Relaxed structures from a DFT study of Au on Al's site in Al2O3 (R-3c)

They can include metastable forms and reference structures, such as a clean host or a free molecule. Learned potentials proposed many of the starting structures, and made any amorphous part.

A periodic cell (Al31AuO48, charge -3, net moment 1 μB), relaxed in DD-RSH-CAM:
80
Lattice="-4.7595 -8.2436 0 -9.5189 0 0 -4.7595 -2.7479 -8.6638" pbc="T T T"
Al -14.282 -8.25 -8.437
Al -9.537 -8.226 -8.412
Al -7.161 -4.153 -8.413
Al -11.877 -4.13 -8.412
O -13.484 -9.568 -7.587
O -8.337 -9.193 -7.56
O -11.192 -8.359 -7.578
O -15.821 -8.282 -7.587
O -13.542 -6.899 -7.587
O -8.784 -6.712 -7.587
O -10.944 -5.538 -7.587
O -6.215 -5.519 -7.578
O -13.318 -4.68 -7.562
O -8.845 -4.255 -7.587
Au -4.762 -2.75 -7.613
O -11.164 -2.628 -7.577
O -6.916 -2.63 -7.564
Al -11.938 -6.878 -6.744
Al -7.126 -6.906 -6.744
Al -9.508 -2.725 -6.744
Al -9.525 -5.503 -6.272
Al -16.716 -9.662 -6.219
Al -11.846 -9.653 -6.222
Al -14.289 -5.439 -6.222
O -15.023 -9.735 -5.389
O -12.63 -8.152 -5.39
O -7.85 -8.109 -5.367
O -15.198 -6.87 -5.389
O -10.44 -6.872 -5.413
O -12.617 -5.651 -5.369
O -7.881 -5.613 -5.414
O -10.253 -4.028 -5.413
O -8.105 -2.752 -5.369
O -10.324 -9.655 -5.28
O -5.529 -4.121 -5.28
O -12.719 -2.734 -5.278
Al -9.527 -8.245 -4.557
Al -11.897 -4.13 -4.556
Al -7.148 -4.136 -4.557
Al -14.284 -8.251 -4.547
Al -4.765 -2.756 -4.292
Al -11.908 -6.882 -4.093
Al -7.139 -6.878 -4.092
Al -9.526 -2.75 -4.092
O -8.8 -6.973 -3.253
O -11.161 -5.395 -3.254
O -8.613 -4.141 -3.254
O -6.219 -8.252 -3.244
O -10.977 -8.221 -3.22
O -13.557 -6.991 -3.244
O -6.447 -5.401 -3.22
O -3.829 -4.132 -3.248
O -11.15 -2.888 -3.219
O -6.424 -2.877 -3.248
O -8.798 -1.265 -3.244
O -4.041 -1.256 -3.248
Al -9.524 -5.503 -2.405
Al -4.76 -5.49 -2.422
Al -7.136 -1.393 -2.422
Al -2.399 -1.384 -2.422
Al -9.536 -8.261 -1.946
Al -11.907 -4.116 -1.945
Al -7.132 -4.134 -1.946
Al -14.284 -8.251 -1.834
O -12.546 -8.354 -1.146
O -7.899 -8.368 -1.141
O -10.25 -6.758 -1.104
O -5.548 -6.698 -1.149
O -12.818 -5.481 -1.141
O -8.076 -5.506 -1.105
O -10.246 -4.249 -1.105
O -5.49 -4.228 -1.079
O -7.86 -2.664 -1.143
O -3.129 -2.65 -1.079
O -10.482 -1.46 -1.144
O -5.676 -1.393 -1.078
Al -7.215 -6.888 -0.215
Al -11.877 -6.811 -0.213
Al -9.481 -2.811 -0.214
Al -4.765 -2.756 -0.23

A periodic cell (Al31AuO48, charge -4), relaxed in DD-RSH-CAM:
80
Lattice="-4.7595 -8.2436 0 -9.5189 0 0 -4.7595 -2.7479 -8.6638" pbc="T T T"
Al -7.127 -4.119 -8.531
Al -14.294 -8.27 -8.437
Al -11.88 -4.163 -8.426
Al -9.416 -8.174 -8.153
O -8.789 -6.513 -7.773
O -6.618 -2.617 -7.678
Au -9.109 -10.463 -7.605
O -13.394 -9.591 -7.607
O -15.915 -8.368 -7.617
O -11.186 -8.318 -7.575
O -13.576 -6.845 -7.583
O -10.994 -5.518 -7.58
O -6.225 -5.51 -7.586
O -13.448 -4.472 -7.605
O -8.8 -4.179 -7.631
O -11.093 -2.697 -7.632
Al -7.193 -6.876 -6.83
Al -9.511 -2.724 -6.777
Al -11.947 -6.878 -6.732
O -8.461 -8.164 -6.382
Al -11.824 -9.692 -6.284
Al -9.541 -5.469 -6.341
Al -14.31 -5.427 -6.267
Al -16.775 -9.596 -6.034
O -14.972 -9.758 -5.423
O -12.625 -8.159 -5.424
O -15.258 -6.946 -5.407
O -10.467 -6.84 -5.429
O -12.648 -5.65 -5.407
O -7.905 -5.705 -5.447
O -10.251 -4.035 -5.422
O -8.07 -2.802 -5.442
O -10.348 -9.702 -5.278
O -5.548 -4.142 -5.307
O -12.752 -2.806 -5.247
Al -9.41 -8.26 -4.773
Al -7.164 -4.204 -4.582
O -7.596 -8.646 -4.485
Al -14.232 -8.266 -4.539
Al -11.904 -4.172 -4.55
Al -4.81 -2.802 -4.24
Al -11.87 -6.899 -4.096
Al -9.506 -2.772 -4.128
Al -7.069 -6.961 -4
O -8.814 -6.98 -3.268
O -11.155 -5.384 -3.261
O -8.621 -4.175 -3.289
O -6.466 -2.935 -3.268
O -8.738 -1.323 -3.296
O -11.004 -8.228 -3.224
O -13.482 -6.969 -3.244
O -6.442 -5.436 -3.228
O -3.821 -4.18 -3.219
O -11.131 -2.854 -3.235
O -5.981 -8.22 -3.106
O -4.257 -1.465 -3.077
Al -2.492 -1.288 -2.744
Al -7.123 -1.421 -2.455
Al -9.527 -5.523 -2.413
Al -4.743 -5.516 -2.332
Al -9.569 -8.29 -2.008
Al -7.126 -4.15 -1.957
Al -11.906 -4.091 -1.929
Al -14.247 -8.262 -1.838
O -12.559 -8.428 -1.17
O -7.879 -8.352 -1.226
O -5.547 -6.742 -1.171
O -10.246 -6.774 -1.111
O -12.789 -5.484 -1.056
O -8.077 -5.508 -1.107
O -10.242 -4.248 -1.099
O -5.497 -4.219 -1.127
O -7.864 -2.704 -1.131
O -3.07 -2.613 -1.118
O -5.724 -1.399 -1.082
O -10.359 -1.386 -1.003
Al -4.746 -2.72 -0.361
Al -7.147 -6.883 -0.282
Al -11.872 -6.912 -0.208
Al -9.479 -2.78 -0.225

A periodic cell (Al31AuO48, charge -1, net moment 1 μB), relaxed in HSE06:
80
Lattice="-4.7595 -8.2436 0 -9.5189 0 0 -4.7595 -2.7479 -8.6638" pbc="T T T"
Al -9.523 -8.184 -8.452
Al -7.17 -4.163 -8.46
Al -11.867 -4.134 -8.45
Al -14.261 -8.254 -8.429
O -6.656 -2.638 -7.658
O -13.393 -9.61 -7.586
O -8.405 -9.283 -7.633
O -11.165 -8.366 -7.585
O -15.841 -8.305 -7.573
O -13.539 -6.837 -7.584
O -8.777 -6.708 -7.601
O -10.959 -5.516 -7.598
O -6.215 -5.493 -7.582
O -13.428 -4.519 -7.638
O -8.817 -4.228 -7.603
O -11.179 -2.629 -7.59
Au -4.733 -2.742 -7.007
Al -11.908 -6.878 -6.75
Al -7.13 -6.871 -6.747
Al -9.526 -2.742 -6.75
Al -16.647 -9.586 -6.27
Al -11.905 -9.622 -6.253
Al -9.519 -5.497 -6.272
Al -14.287 -5.492 -6.237
O -15 -9.725 -5.414
O -12.636 -8.13 -5.411
O -7.862 -8.115 -5.4
O -15.207 -6.88 -5.404
O -10.443 -6.868 -5.425
O -12.619 -5.62 -5.412
O -7.88 -5.612 -5.417
O -10.247 -4.012 -5.428
O -8.075 -2.757 -5.414
O -12.737 -2.71 -5.359
O -10.356 -9.667 -5.291
O -5.51 -4.17 -5.228
Al -14.279 -8.242 -4.575
Al -9.525 -8.236 -4.569
Al -11.892 -4.127 -4.58
Al -7.158 -4.141 -4.556
Al -4.784 -2.762 -4.182
Al -11.903 -6.87 -4.101
Al -7.14 -6.875 -4.094
Al -9.517 -2.745 -4.103
O -13.554 -6.984 -3.252
O -8.803 -6.978 -3.263
O -11.158 -5.381 -3.274
O -8.606 -4.133 -3.265
O -3.818 -4.106 -3.258
O -4.048 -1.266 -3.262
O -10.998 -8.217 -3.213
O -6.212 -8.249 -3.247
O -6.439 -5.428 -3.188
O -11.15 -2.852 -3.24
O -6.419 -2.877 -3.24
O -8.791 -1.26 -3.25
Al -9.524 -5.497 -2.418
Al -4.745 -5.484 -2.432
Al -7.143 -1.392 -2.424
Al -2.4 -1.366 -2.433
Al -11.893 -4.104 -1.96
Al -14.28 -8.245 -1.913
Al -9.536 -8.246 -1.95
Al -7.131 -4.134 -1.943
O -12.806 -5.464 -1.157
O -12.639 -8.35 -1.058
O -7.893 -8.355 -1.143
O -10.246 -6.752 -1.097
O -5.478 -6.76 -1.063
O -8.069 -5.499 -1.097
O -10.247 -4.236 -1.11
O -5.483 -4.226 -1.09
O -7.858 -2.658 -1.137
O -3.114 -2.631 -1.099
O -10.441 -1.378 -1.07
O -5.688 -1.375 -1.092
Al -7.168 -6.876 -0.268
Al -11.886 -6.813 -0.261
Al -9.498 -2.795 -0.258
Al -4.762 -2.739 -0.248

A periodic cell (Al31AuO48, charge -1, net moment 1 μB), relaxed in DD-RSH-CAM:
80
Lattice="-4.7595 -8.2436 0 -9.5189 0 0 -4.7595 -2.7479 -8.6638" pbc="T T T"
Al -9.533 -8.198 -8.46
Al -11.85 -4.154 -8.451
Al -7.165 -4.141 -8.452
Al -14.293 -8.257 -8.426
O -8.472 -9.404 -7.666
O -13.426 -9.593 -7.586
O -11.166 -8.359 -7.579
O -15.9 -8.325 -7.585
O -13.551 -6.866 -7.574
O -8.774 -6.732 -7.604
O -10.936 -5.532 -7.599
O -6.204 -5.491 -7.589
O -13.362 -4.575 -7.647
O -8.813 -4.238 -7.597
O -11.185 -2.634 -7.583
O -6.7 -2.597 -7.649
Au -4.765 -2.757 -6.987
Al -7.131 -6.867 -6.751
Al -11.905 -6.879 -6.747
Al -9.522 -2.736 -6.75
Al -16.654 -9.602 -6.256
Al -14.255 -5.524 -6.276
Al -9.52 -5.495 -6.272
Al -11.894 -9.611 -6.236
O -15 -9.726 -5.411
O -12.635 -8.122 -5.404
O -7.871 -8.117 -5.413
O -15.205 -6.878 -5.414
O -10.443 -6.855 -5.415
O -12.616 -5.623 -5.402
O -7.868 -5.611 -5.428
O -5.498 -4.102 -5.357
O -10.247 -4.009 -5.425
O -8.078 -2.751 -5.413
O -12.721 -2.686 -5.301
O -10.381 -9.627 -5.215
Al -14.278 -8.243 -4.575
Al -9.53 -8.215 -4.553
Al -11.891 -4.119 -4.569
Al -7.146 -4.127 -4.578
Al -4.764 -2.716 -4.172
Al -11.903 -6.865 -4.095
Al -7.138 -6.873 -4.104
Al -9.516 -2.745 -4.102
O -6.212 -8.243 -3.251
O -8.796 -6.968 -3.265
O -11.162 -5.37 -3.264
O -8.597 -4.135 -3.275
O -3.827 -4.105 -3.264
O -6.409 -2.885 -3.256
O -8.792 -1.254 -3.253
O -10.997 -8.196 -3.184
O -13.555 -6.982 -3.248
O -6.416 -5.402 -3.239
O -11.139 -2.853 -3.216
O -4.042 -1.24 -3.238
Al -9.518 -5.492 -2.415
Al -4.741 -5.482 -2.433
Al -7.139 -1.393 -2.43
Al -2.394 -1.36 -2.423
Al -11.89 -4.103 -1.951
Al -7.125 -4.136 -1.961
Al -14.279 -8.241 -1.914
Al -9.535 -8.244 -1.94
O -7.847 -2.668 -1.164
O -12.635 -8.367 -1.064
O -7.893 -8.357 -1.138
O -5.492 -6.755 -1.073
O -10.251 -6.75 -1.094
O -12.81 -5.47 -1.148
O -8.064 -5.5 -1.111
O -10.24 -4.24 -1.099
O -5.477 -4.237 -1.096
O -3.107 -2.629 -1.091
O -10.436 -1.367 -1.061
O -5.684 -1.383 -1.086
Al -7.189 -6.868 -0.257
Al -11.894 -6.84 -0.267
Al -9.474 -2.789 -0.261
Al -4.751 -2.749 -0.245
